Relaxed structures: Ba6PtSb2

In Ba6PtSb2, one Sb atom in 6 was replaced by Ge or As. All runs used one cell of 27 atoms, in which the atoms and the lattice relaxed.

Ba6PtSb2 (P31m), relaxed in HSE06:
{"group": "P31m", "cell": {"a": 9.205, "c": 4.968}, "sites": [["Ba", "3c", 0, 0.4181, 0.0001], ["Ba", "3c", 0, 0.7548, 0.5], ["Pt", "1a", 0, 0, 0.9998], ["Sb", "2b", "1/3", "2/3", 0.4999]]}

Ba6PtSb2 (P31m), relaxed in HISS:
{"group": "P31m", "cell": {"a": 9.204, "c": 4.974}, "sites": [["Ba", "3c", 0, 0.2451, 0.5], ["Ba", "3c", 0, 0.5799, 0.9999], ["Pt", "1a", 0, 0, 0.0002], ["Sb", "2b", "1/3", "2/3", 0.5]]}

Ge substituting for Sb in Ba6PtSb2 (P31m), 1 in 6, relaxed in r2SCAN:
{"group": "R3", "cell": {"a": 15.684, "c": 14.988}, "sites": [["Ba", "9b", 0.0543, 0.1957, 0.334], ["Ba", "9b", 0.0551, 0.1898, 0.9994], ["Ba", "9b", 0.0576, 0.1932, 0.6666], ["Ba", "9b", 0.1547, 0.7413, 0.1653], ["Ba", "9b", 0.1616, 0.7507, 0.8337], ["Ba", "9b", 0.1731, 0.7476, 0.5006], ["Ge", "3a", 0, 0, 0.8334], ["Pt", "9b", 0.0001, 0.6617, 0.3333], ["Sb", "3a", 0, 0, 0.1695], ["Sb", "3a", 0, 0, 0.4983], ["Sb", "9b", 0.0028, 0.3336, 0.1667]]}

Ge substituting for Sb in Ba6PtSb2 (P31m), 1 in 6, relaxed in PBEsol:
{"group": "R3", "cell": {"a": 15.395, "c": 14.629}, "sites": [["Ba", "9b", 0.0561, 0.1903, 0.3331], ["Ba", "9b", 0.0574, 0.1974, 0.6673], ["Ba", "9b", 0.0604, 0.1947, 0.9997], ["Ba", "9b", 0.1567, 0.743, 0.4976], ["Ba", "9b", 0.1611, 0.7497, 0.1686], ["Ba", "9b", 0.1715, 0.7473, 0.8332], ["Ge", "3a", 0, 0, 0.1667], ["Pt", "9b", 0.0009, 0.6618, 0.6665], ["Sb", "3a", 0, 0, 0.5037], ["Sb", "3a", 0, 0, 0.8313], ["Sb", "9b", 0, 0.3351, 0.1668]]}

Ge substituting for Sb in Ba6PtSb2 (P31m), 1 in 6, relaxed in HSE06:
{"group": "R3", "cell": {"a": 15.769, "c": 15.016}, "sites": [["Ba", "9b", 0.0543, 0.1959, 0.6673], ["Ba", "9b", 0.0559, 0.1899, 0.3328], ["Ba", "9b", 0.0574, 0.1932, 0], ["Ba", "9b", 0.1578, 0.7433, 0.4988], ["Ba", "9b", 0.1637, 0.7515, 0.1672], ["Ba", "9b", 0.1738, 0.7484, 0.8338], ["Ge", "3a", 0, 0, 0.1663], ["Pt", "9b", 0.0048, 0.6703, 0], ["Sb", "3a", 0, 0, 0.5031], ["Sb", "3a", 0, 0, 0.8314], ["Sb", "9b", 0.0026, 0.3337, 0.5]]}

As substituting for Sb in Ba6PtSb2 (P31m), 1 in 6, relaxed in r2SCAN:
{"group": "R3", "cell": {"a": 15.728, "c": 14.881}, "sites": [["As", "3a", 0, 0, 0.1679], ["Ba", "9b", 0.0508, 0.1885, 0.3328], ["Ba", "9b", 0.0526, 0.1948, 0.6672], ["Ba", "9b", 0.0577, 0.194, 0.9997], ["Ba", "9b", 0.1563, 0.7429, 0.4989], ["Ba", "9b", 0.1603, 0.7482, 0.1683], ["Ba", "9b", 0.1715, 0.7463, 0.8322], ["Pt", "9b", 0.0034, 0.6573, 0.6667], ["Sb", "3a", 0, 0, 0.5018], ["Sb", "3a", 0, 0, 0.8326], ["Sb", "9b", 0.0004, 0.3343, 0.1666]]}

As substituting for Sb in Ba6PtSb2 (P31m), 1 in 6, relaxed in PBEsol:
{"group": "R3", "cell": {"a": 15.419, "c": 14.533}, "sites": [["As", "3a", 0, 0, 0.8344], ["Ba", "9b", 0.0527, 0.1894, 0.9994], ["Ba", "9b", 0.0576, 0.1977, 0.3333], ["Ba", "9b", 0.0588, 0.1936, 0.6671], ["Ba", "9b", 0.1578, 0.7443, 0.1635], ["Ba", "9b", 0.1605, 0.7481, 0.8359], ["Ba", "9b", 0.1695, 0.7453, 0.5001], ["Pt", "9b", 0.004, 0.6615, 0.3333], ["Sb", "3a", 0, 0, 0.169], ["Sb", "3a", 0, 0, 0.4985], ["Sb", "9b", 0.0003, 0.3336, 0.1668]]}

As substituting for Sb in Ba6PtSb2 (P31m), 1 in 6, relaxed in HSE06:
{"group": "R3", "cell": {"a": 15.819, "c": 14.925}, "sites": [["As", "3a", 0, 0, 0.8344], ["Ba", "9b", 0.0499, 0.1934, 0.3345], ["Ba", "9b", 0.0526, 0.1886, 0.9996], ["Ba", "9b", 0.0597, 0.1966, 0.6656], ["Ba", "9b", 0.1576, 0.7433, 0.1676], ["Ba", "9b", 0.1621, 0.7492, 0.8349], ["Ba", "9b", 0.1744, 0.7479, 0.4971], ["Pt", "9b", 0.0004, 0.6513, 0.333], ["Sb", "3a", 0, 0, 0.169], ["Sb", "3a", 0, 0, 0.5001], ["Sb", "9b", 0.0009, 0.3324, 0.1666]]}

As substituting for Sb in Ba6PtSb2 (P31m), 1 in 6, relaxed in HISS:
{"group": "R3", "cell": {"a": 15.818, "c": 14.939}, "sites": [["As", "3a", 0, 0, 0.8343], ["Ba", "9b", 0.0482, 0.1925, 0.3346], ["Ba", "9b", 0.0512, 0.188, 0.9995], ["Ba", "9b", 0.0582, 0.1958, 0.6657], ["Ba", "9b", 0.1574, 0.7431, 0.168], ["Ba", "9b", 0.162, 0.7491, 0.8346], ["Ba", "9b", 0.1745, 0.7478, 0.497], ["Pt", "9b", 0.0005, 0.6505, 0.333], ["Sb", "3a", 0, 0, 0.1688], ["Sb", "3a", 0, 0, 0.5002], ["Sb", "9b", 0.0009, 0.3322, 0.1665]]}
